Relaxed structures: RuIr

Films of RuIr with (10-10) faces were cut to different thicknesses. Each has the bulk's composition, and bare surfaces. The in-plane lattice was held at the bulk's, and all atoms relaxed.

The (10-10) surface of RuIr (P-3m1), 4.7 Å film, relaxed in PBEsol:
8
Lattice="2.7097 0 0 0 8.6172 0 0 0 16.1289" pbc="T T F"
Ir 1.355 7.53 6.648
Ru 1.355 3.277 6.674
Ir 0 1.111 7.205
Ru 0 5.385 7.261
Ru 0 3.233 8.868
Ir 0 7.507 8.924
Ir 1.355 1.087 9.481
Ru 1.355 5.34 9.455

The (10-10) surface of RuIr (P-3m1), 7.0 Å film, relaxed in PBEsol:
12
Lattice="2.7097 0 0 0 8.6172 0 0 0 18.4756" pbc="T T F"
Ru 1.355 3.282 6.632
Ir 1.355 7.525 6.697
Ir 0 1.124 7.228
Ru 0 5.361 7.265
Ru 0 3.29 8.862
Ir 0 7.485 8.935
Ir 1.355 1.132 9.541
Ru 1.355 5.327 9.613
Ru 1.355 3.256 11.211
Ir 1.355 7.493 11.247
Ir 0 1.092 11.779
Ru 0 5.335 11.844

The (10-10) surface of RuIr (P-3m1), 9.4 Å film, relaxed in PBEsol:
16
Lattice="2.7097 0 0 0 8.6172 0 0 0 20.8223" pbc="T T F"
Ru 1.355 3.29 6.62
Ir 1.355 7.545 6.665
Ir 0 1.127 7.219
Ru 0 5.379 7.271
Ru 0 3.27 8.82
Ir 0 7.503 8.919
Ir 1.355 1.142 9.608
Ru 1.355 5.327 9.606
Ru 1.355 3.29 11.216
Ir 1.355 7.475 11.214
Ir 0 1.115 11.903
Ru 0 5.348 12.002
Ru 0 3.238 13.552
Ir 0 7.491 13.603
Ir 1.355 1.073 14.158
Ru 1.355 5.327 14.202
